Relaxed structures: Ni6PtGe4

In Ni6PtGe4, one Ge atom in 12 (site 1 of 4) was replaced by In or Sb. All runs used one cell of 33 atoms, in which the atoms and the lattice relaxed.

Ni6PtGe4 (P3m1), relaxed in PBEsol:
{"group": "P3m1", "cell": {"a": 3.945, "c": 10.54}, "sites": [["Ge", "1b", "1/3", "2/3", 0.52], ["Ge", "1b", "1/3", "2/3", 0.9842], ["Ge", "1c", "2/3", "1/3", 0.2858], ["Ge", "1c", "2/3", "1/3", 0.7578], ["Ni", "1a", 0, 0, 0.0923], ["Ni", "1a", 0, 0, 0.3809], ["Ni", "1a", 0, 0, 0.6283], ["Ni", "1a", 0, 0, 0.8664], ["Ni", "1b", "1/3", "2/3", 0.7533], ["Ni", "1c", "2/3", "1/3", 0.5098], ["Pt", "1b", "1/3", "2/3", 0.2211]]}

Ni6PtGe4 (P3m1), relaxed in r2SCAN+rVV10:
{"group": "P3m1", "cell": {"a": 3.919, "c": 10.715}, "sites": [["Ge", "1b", "1/3", "2/3", 0.2887], ["Ge", "1b", "1/3", "2/3", 0.7554], ["Ge", "1c", "2/3", "1/3", 0.5252], ["Ge", "1c", "2/3", "1/3", 0.9833], ["Ni", "1a", 0, 0, 0.0873], ["Ni", "1a", 0, 0, 0.3835], ["Ni", "1a", 0, 0, 0.6302], ["Ni", "1a", 0, 0, 0.8661], ["Ni", "1b", "1/3", "2/3", 0.5086], ["Ni", "1c", "2/3", "1/3", 0.7543], ["Pt", "1c", "2/3", "1/3", 0.2175]]}

Ni6PtGe4 (P3m1), relaxed in HSE06:
{"group": "P3m1", "cell": {"a": 3.921, "c": 10.742}, "sites": [["Ge", "1b", "1/3", "2/3", 0.2872], ["Ge", "1b", "1/3", "2/3", 0.7578], ["Ge", "1c", "2/3", "1/3", 0.5236], ["Ge", "1c", "2/3", "1/3", 0.9845], ["Ni", "1a", 0, 0, 0.0906], ["Ni", "1a", 0, 0, 0.38], ["Ni", "1a", 0, 0, 0.6294], ["Ni", "1a", 0, 0, 0.8674], ["Ni", "1b", "1/3", "2/3", 0.5074], ["Ni", "1c", "2/3", "1/3", 0.7505], ["Pt", "1c", "2/3", "1/3", 0.2216]]}

Ni6PtGe4 (P3m1), relaxed in HISS:
{"group": "P3m1", "cell": {"a": 3.897, "c": 10.694}, "sites": [["Ge", "1b", "1/3", "2/3", 0.5234], ["Ge", "1b", "1/3", "2/3", 0.9842], ["Ge", "1c", "2/3", "1/3", 0.2878], ["Ge", "1c", "2/3", "1/3", 0.7574], ["Ni", "1a", 0, 0, 0.0908], ["Ni", "1a", 0, 0, 0.3801], ["Ni", "1a", 0, 0, 0.6291], ["Ni", "1a", 0, 0, 0.8673], ["Ni", "1b", "1/3", "2/3", 0.7495], ["Ni", "1c", "2/3", "1/3", 0.508], ["Pt", "1b", "1/3", "2/3", 0.2224]]}

In substituting for Ge (site 1 of 4) in Ni6PtGe4 (P3m1), 1 in 12, relaxed in r2SCAN:
{"group": "P31m", "cell": {"a": 6.782, "c": 11.027}, "sites": [["Ge", "1a", 0, 0, 0.7471], ["Ge", "2b", "1/3", "2/3", 0.3086], ["Ge", "2b", "1/3", "2/3", 0.7574], ["Ge", "3c", 0, 0.3296, 0.5216], ["Ge", "3c", 0, 0.3303, 0.9707], ["In", "1a", 0, 0, 0.2726], ["Ni", "1a", 0, 0, 0.5047], ["Ni", "2b", "1/3", "2/3", 0.5309], ["Ni", "3c", 0, 0.3323, 0.7519], ["Ni", "3c", 0, 0.6446, 0.4059], ["Ni", "3c", 0, 0.6524, 0.8675], ["Ni", "3c", 0, 0.6758, 0.6361], ["Ni", "3c", 0, 0.7633, 0.0845], ["Pt", "3c", 0, 0.4173, 0.1893]]}

In substituting for Ge (site 1 of 4) in Ni6PtGe4 (P3m1), 1 in 12, relaxed in PBEsol:
{"group": "P31m", "cell": {"a": 6.773, "c": 10.924}, "sites": [["Ge", "1a", 0, 0, 0.7494], ["Ge", "2b", "1/3", "2/3", 0.3092], ["Ge", "2b", "1/3", "2/3", 0.7596], ["Ge", "3c", 0, 0.3298, 0.9707], ["Ge", "3c", 0, 0.3302, 0.5188], ["In", "1a", 0, 0, 0.2726], ["Ni", "1a", 0, 0, 0.5063], ["Ni", "2b", "1/3", "2/3", 0.5313], ["Ni", "3c", 0, 0.3329, 0.7506], ["Ni", "3c", 0, 0.6481, 0.4045], ["Ni", "3c", 0, 0.6541, 0.867], ["Ni", "3c", 0, 0.6758, 0.6355], ["Ni", "3c", 0, 0.7597, 0.0863], ["Pt", "3c", 0, 0.4151, 0.1905]]}

In substituting for Ge (site 1 of 4) in Ni6PtGe4 (P3m1), 1 in 12, relaxed in r2SCAN+rVV10:
{"group": "P31m", "cell": {"a": 6.76, "c": 10.977}, "sites": [["Ge", "1a", 0, 0, 0.2519], ["Ge", "2b", "1/3", "2/3", 0.2419], ["Ge", "2b", "1/3", "2/3", 0.6909], ["Ge", "3c", 0, 0.3298, 0.4792], ["Ge", "3c", 0, 0.3311, 0.0294], ["In", "1a", 0, 0, 0.7273], ["Ni", "1a", 0, 0, 0.4944], ["Ni", "2b", "1/3", "2/3", 0.469], ["Ni", "3c", 0, 0.3325, 0.2489], ["Ni", "3c", 0, 0.6464, 0.5946], ["Ni", "3c", 0, 0.6533, 0.1326], ["Ni", "3c", 0, 0.6753, 0.3641], ["Ni", "3c", 0, 0.7618, 0.9152], ["Pt", "3c", 0, 0.4165, 0.8103]]}

In substituting for Ge (site 1 of 4) in Ni6PtGe4 (P3m1), 1 in 12, relaxed in HSE06:
{"group": "P31m", "cell": {"a": 6.761, "c": 11.027}, "sites": [["Ge", "1a", 0, 0, 0.7493], ["Ge", "2b", "1/3", "2/3", 0.3101], ["Ge", "2b", "1/3", "2/3", 0.7584], ["Ge", "3c", 0, 0.3291, 0.9711], ["Ge", "3c", 0, 0.3308, 0.5203], ["In", "1a", 0, 0, 0.2726], ["Ni", "1a", 0, 0, 0.5084], ["Ni", "2b", "1/3", "2/3", 0.5325], ["Ni", "3c", 0, 0.3319, 0.7494], ["Ni", "3c", 0, 0.6476, 0.4025], ["Ni", "3c", 0, 0.6489, 0.8681], ["Ni", "3c", 0, 0.6758, 0.6353], ["Ni", "3c", 0, 0.7623, 0.0847], ["Pt", "3c", 0, 0.4157, 0.1911]]}

In substituting for Ge (site 1 of 4) in Ni6PtGe4 (P3m1), 1 in 12, relaxed in HISS:
{"group": "P31m", "cell": {"a": 6.718, "c": 10.983}, "sites": [["Ge", "1a", 0, 0, 0.2513], ["Ge", "2b", "1/3", "2/3", 0.2417], ["Ge", "2b", "1/3", "2/3", 0.6888], ["Ge", "3c", 0, 0.669, 0.4792], ["Ge", "3c", 0, 0.6716, 0.0291], ["In", "1a", 0, 0, 0.7276], ["Ni", "1a", 0, 0, 0.4908], ["Ni", "2b", "1/3", "2/3", 0.467], ["Ni", "3c", 0, 0.2366, 0.916], ["Ni", "3c", 0, 0.3244, 0.3649], ["Ni", "3c", 0, 0.3516, 0.5981], ["Ni", "3c", 0, 0.3525, 0.132], ["Ni", "3c", 0, 0.6684, 0.251], ["Pt", "3c", 0, 0.5845, 0.8083]]}

Sb substituting for Ge (site 1 of 4) in Ni6PtGe4 (P3m1), 1 in 12, relaxed in r2SCAN:
{"group": "P31m", "cell": {"a": 6.807, "c": 10.968}, "sites": [["Ge", "1a", 0, 0, 0.251], ["Ge", "2b", "1/3", "2/3", 0.2395], ["Ge", "2b", "1/3", "2/3", 0.6924], ["Ge", "3c", 0, 0.3271, 0.0302], ["Ge", "3c", 0, 0.3291, 0.4752], ["Ni", "1a", 0, 0, 0.5091], ["Ni", "2b", "1/3", "2/3", 0.467], ["Ni", "3c", 0, 0.3339, 0.2479], ["Ni", "3c", 0, 0.6383, 0.5961], ["Ni", "3c", 0, 0.6538, 0.1305], ["Ni", "3c", 0, 0.6816, 0.365], ["Ni", "3c", 0, 0.7675, 0.9119], ["Pt", "3c", 0, 0.4218, 0.8131], ["Sb", "1a", 0, 0, 0.7321]]}

Sb substituting for Ge (site 1 of 4) in Ni6PtGe4 (P3m1), 1 in 12, relaxed in PBEsol:
{"group": "P31m", "cell": {"a": 6.791, "c": 10.887}, "sites": [["Ge", "1a", 0, 0, 0.2489], ["Ge", "2b", "1/3", "2/3", 0.2376], ["Ge", "2b", "1/3", "2/3", 0.6915], ["Ge", "3c", 0, 0.6702, 0.4778], ["Ge", "3c", 0, 0.6723, 0.0302], ["Ni", "1a", 0, 0, 0.507], ["Ni", "2b", "1/3", "2/3", 0.4667], ["Ni", "3c", 0, 0.2336, 0.9109], ["Ni", "3c", 0, 0.3184, 0.3654], ["Ni", "3c", 0, 0.3447, 0.1313], ["Ni", "3c", 0, 0.3578, 0.597], ["Ni", "3c", 0, 0.6654, 0.2492], ["Pt", "3c", 0, 0.5793, 0.8121], ["Sb", "1a", 0, 0, 0.7312]]}

Sb substituting for Ge (site 1 of 4) in Ni6PtGe4 (P3m1), 1 in 12, relaxed in r2SCAN+rVV10:
{"group": "P31m", "cell": {"a": 6.783, "c": 10.922}, "sites": [["Ge", "1a", 0, 0, 0.7496], ["Ge", "2b", "1/3", "2/3", 0.3082], ["Ge", "2b", "1/3", "2/3", 0.7611], ["Ge", "3c", 0, 0.3281, 0.9697], ["Ge", "3c", 0, 0.3295, 0.5241], ["Ni", "1a", 0, 0, 0.492], ["Ni", "2b", "1/3", "2/3", 0.5331], ["Ni", "3c", 0, 0.3341, 0.7514], ["Ni", "3c", 0, 0.6407, 0.4034], ["Ni", "3c", 0, 0.6545, 0.8693], ["Ni", "3c", 0, 0.6809, 0.635], ["Ni", "3c", 0, 0.7673, 0.0883], ["Pt", "3c", 0, 0.4217, 0.1872], ["Sb", "1a", 0, 0, 0.2685]]}

Sb substituting for Ge (site 1 of 4) in Ni6PtGe4 (P3m1), 1 in 12, relaxed in HSE06:
{"group": "P31m", "cell": {"a": 6.789, "c": 10.939}, "sites": [["Ge", "1a", 0, 0, 0.751], ["Ge", "2b", "1/3", "2/3", 0.309], ["Ge", "2b", "1/3", "2/3", 0.7624], ["Ge", "3c", 0, 0.6699, 0.5228], ["Ge", "3c", 0, 0.6722, 0.9704], ["Ni", "1a", 0, 0, 0.4901], ["Ni", "2b", "1/3", "2/3", 0.5362], ["Ni", "3c", 0, 0.2334, 0.0883], ["Ni", "3c", 0, 0.3161, 0.6341], ["Ni", "3c", 0, 0.3484, 0.8699], ["Ni", "3c", 0, 0.3594, 0.4012], ["Ni", "3c", 0, 0.6658, 0.7498], ["Pt", "3c", 0, 0.5821, 0.1895], ["Sb", "1a", 0, 0, 0.2661]]}

Sb substituting for Ge (site 1 of 4) in Ni6PtGe4 (P3m1), 1 in 12, relaxed in HISS:
{"group": "P31m", "cell": {"a": 6.746, "c": 10.893}, "sites": [["Ge", "1a", 0, 0, 0.2494], ["Ge", "2b", "1/3", "2/3", 0.2373], ["Ge", "2b", "1/3", "2/3", 0.6901], ["Ge", "3c", 0, 0.328, 0.0298], ["Ge", "3c", 0, 0.33, 0.4766], ["Ni", "1a", 0, 0, 0.5111], ["Ni", "2b", "1/3", "2/3", 0.4629], ["Ni", "3c", 0, 0.3342, 0.2506], ["Ni", "3c", 0, 0.64, 0.5991], ["Ni", "3c", 0, 0.6508, 0.1304], ["Ni", "3c", 0, 0.6846, 0.3662], ["Ni", "3c", 0, 0.7669, 0.9125], ["Pt", "3c", 0, 0.4158, 0.8096], ["Sb", "1a", 0, 0, 0.7353]]}
